Relaxed structures: InGa2Sn

In InGa2Sn, every Ga atom was replaced by Al or Zn. Each began in the structure of InGa2Sn, and the atoms and the lattice relaxed within its symmetry.

InGa2Sn (Fm-3m), relaxed in PBEsol (our DFT code):
{"group": "Fm-3m", "cell": {"a": 7.081}, "sites": [["Ga", "8c", 0.25, 0.25, 0.25], ["In", "4a", 0, 0, 0], ["Sn", "4b", 0, 0, 0.5]]}

InGa2Sn (Fm-3m), relaxed in WC (GPAW):
{"group": "Fm-3m", "cell": {"a": 7.08}, "sites": [["Ga", "8c", 0.25, 0.25, 0.25], ["In", "4a", 0, 0, 0], ["Sn", "4b", 0, 0, 0.5]]}

InGa2Sn (Fm-3m), relaxed in MS-PBEl (VASP):
{"group": "Fm-3m", "cell": {"a": 7.123}, "sites": [["Ga", "8c", 0.25, 0.25, 0.25], ["In", "4a", 0, 0, 0], ["Sn", "4b", 0, 0, 0.5]]}

InGa2Sn (Fm-3m), relaxed in LAK (VASP):
{"group": "Fm-3m", "cell": {"a": 7.346}, "sites": [["Ga", "8c", 0.25, 0.25, 0.25], ["In", "4a", 0, 0, 0], ["Sn", "4b", 0, 0, 0.5]]}

InGa2Sn (Fm-3m), relaxed in HSE06 (our DFT code):
{"group": "Fm-3m", "cell": {"a": 7.157}, "sites": [["Ga", "8c", 0.25, 0.25, 0.25], ["In", "4a", 0, 0, 0], ["Sn", "4b", 0, 0, 0.5]]}

InGa2Sn (Fm-3m), relaxed in LDA (SIESTA):
{"group": "Fm-3m", "cell": {"a": 7.033}, "sites": [["Ga", "8c", 0.25, 0.25, 0.25], ["In", "4a", 0, 0, 0], ["Sn", "4b", 0, 0, 0.5]]}

InAl2Sn (Fm-3m), unstable to distortion according to a learned potential, relaxed in PBEsol (our DFT code):
{"group": "Fm-3m", "cell": {"a": 7.032}, "sites": [["Al", "8c", 0.25, 0.25, 0.25], ["In", "4a", 0, 0, 0], ["Sn", "4b", 0, 0, 0.5]]}

InAl2Sn (Fm-3m), unstable to distortion according to a learned potential, relaxed in WC (GPAW):
{"group": "Fm-3m", "cell": {"a": 7.039}, "sites": [["Al", "8c", 0.25, 0.25, 0.25], ["In", "4a", 0, 0, 0], ["Sn", "4b", 0, 0, 0.5]]}

InAl2Sn (Fm-3m), unstable to distortion according to a learned potential, relaxed in MS-PBEl (VASP):
{"group": "Fm-3m", "cell": {"a": 7.047}, "sites": [["Al", "8c", 0.25, 0.25, 0.25], ["In", "4a", 0, 0, 0], ["Sn", "4b", 0, 0, 0.5]]}

InAl2Sn (Fm-3m), unstable to distortion according to a learned potential, relaxed in LAK (VASP):
{"group": "Fm-3m", "cell": {"a": 7.109}, "sites": [["Al", "8c", 0.25, 0.25, 0.25], ["In", "4a", 0, 0, 0], ["Sn", "4b", 0, 0, 0.5]]}

InAl2Sn (Fm-3m), unstable to distortion according to a learned potential, relaxed in HSE06 (our DFT code):
{"group": "Fm-3m", "cell": {"a": 7.077}, "sites": [["Al", "8c", 0.25, 0.25, 0.25], ["In", "4a", 0, 0, 0], ["Sn", "4b", 0, 0, 0.5]]}

InAl2Sn (Fm-3m), unstable to distortion according to a learned potential, relaxed in LDA (SIESTA):
{"group": "Fm-3m", "cell": {"a": 6.997}, "sites": [["Al", "8c", 0.25, 0.25, 0.25], ["In", "4a", 0, 0, 0], ["Sn", "4b", 0, 0, 0.5]]}

InZn2Sn (Fm-3m), unstable to distortion according to a learned potential, relaxed in PBEsol (our DFT code):
{"group": "Fm-3m", "cell": {"a": 6.909}, "sites": [["In", "4a", 0, 0, 0], ["Sn", "4b", 0, 0, 0.5], ["Zn", "8c", 0.25, 0.25, 0.25]]}

InZn2Sn (Fm-3m), unstable to distortion according to a learned potential, relaxed in WC (GPAW):
{"group": "Fm-3m", "cell": {"a": 6.907}, "sites": [["In", "4a", 0, 0, 0], ["Sn", "4b", 0, 0, 0.5], ["Zn", "8c", 0.25, 0.25, 0.25]]}

InZn2Sn (Fm-3m), unstable to distortion according to a learned potential, relaxed in MS-PBEl (VASP):
{"group": "Fm-3m", "cell": {"a": 6.952}, "sites": [["In", "4a", 0, 0, 0], ["Sn", "4b", 0, 0, 0.5], ["Zn", "8c", 0.25, 0.25, 0.25]]}

InZn2Sn (Fm-3m), unstable to distortion according to a learned potential, relaxed in LAK (VASP):
{"group": "Fm-3m", "cell": {"a": 7.162}, "sites": [["In", "4a", 0, 0, 0], ["Sn", "4b", 0, 0, 0.5], ["Zn", "8c", 0.25, 0.25, 0.25]]}

InZn2Sn (Fm-3m), unstable to distortion according to a learned potential, relaxed in HSE06 (our DFT code):
{"group": "Fm-3m", "cell": {"a": 7.034}, "sites": [["In", "4a", 0, 0, 0], ["Sn", "4b", 0, 0, 0.5], ["Zn", "8c", 0.25, 0.25, 0.25]]}

InZn2Sn (Fm-3m), unstable to distortion according to a learned potential, relaxed in LDA (SIESTA):
{"group": "Fm-3m", "cell": {"a": 6.796}, "sites": [["In", "4a", 0, 0, 0], ["Sn", "4b", 0, 0, 0.5], ["Zn", "8c", 0.25, 0.25, 0.25]]}

InAl2Sn (Fm-3m), held on the lattice of InGa2Sn, relaxed in r2SCAN (our DFT code):
{"group": "Fm-3m", "cell": {"a": 7.141}, "sites": [["Al", "8c", 0.25, 0.25, 0.25], ["In", "4a", 0, 0, 0], ["Sn", "4b", 0, 0, 0.5]]}

InAl2Sn (Fm-3m), held on the lattice of InGa2Sn, relaxed in PBEsol (our DFT code):
{"group": "Fm-3m", "cell": {"a": 7.081}, "sites": [["Al", "8c", 0.25, 0.25, 0.25], ["In", "4a", 0, 0, 0], ["Sn", "4b", 0, 0, 0.5]]}

InAl2Sn (Fm-3m), held on the lattice of InGa2Sn, relaxed in WC (GPAW):
{"group": "Fm-3m", "cell": {"a": 7.08}, "sites": [["Al", "8c", 0.25, 0.25, 0.25], ["In", "4a", 0, 0, 0], ["Sn", "4b", 0, 0, 0.5]]}

InAl2Sn (Fm-3m), held on the lattice of InGa2Sn, relaxed in MS-PBEl (VASP):
{"group": "Fm-3m", "cell": {"a": 7.123}, "sites": [["Al", "8c", 0.25, 0.25, 0.25], ["In", "4a", 0, 0, 0], ["Sn", "4b", 0, 0, 0.5]]}

InAl2Sn (Fm-3m), held on the lattice of InGa2Sn, relaxed in LAK (VASP):
{"group": "Fm-3m", "cell": {"a": 7.346}, "sites": [["Al", "8c", 0.25, 0.25, 0.25], ["In", "4a", 0, 0, 0], ["Sn", "4b", 0, 0, 0.5]]}

InAl2Sn (Fm-3m), held on the lattice of InGa2Sn, relaxed in HSE06 (our DFT code):
{"group": "Fm-3m", "cell": {"a": 7.157}, "sites": [["Al", "8c", 0.25, 0.25, 0.25], ["In", "4a", 0, 0, 0], ["Sn", "4b", 0, 0, 0.5]]}

InAl2Sn (Fm-3m), held on the lattice of InGa2Sn, relaxed in LDA (SIESTA):
{"group": "Fm-3m", "cell": {"a": 7.033}, "sites": [["Al", "8c", 0.25, 0.25, 0.25], ["In", "4a", 0, 0, 0], ["Sn", "4b", 0, 0, 0.5]]}
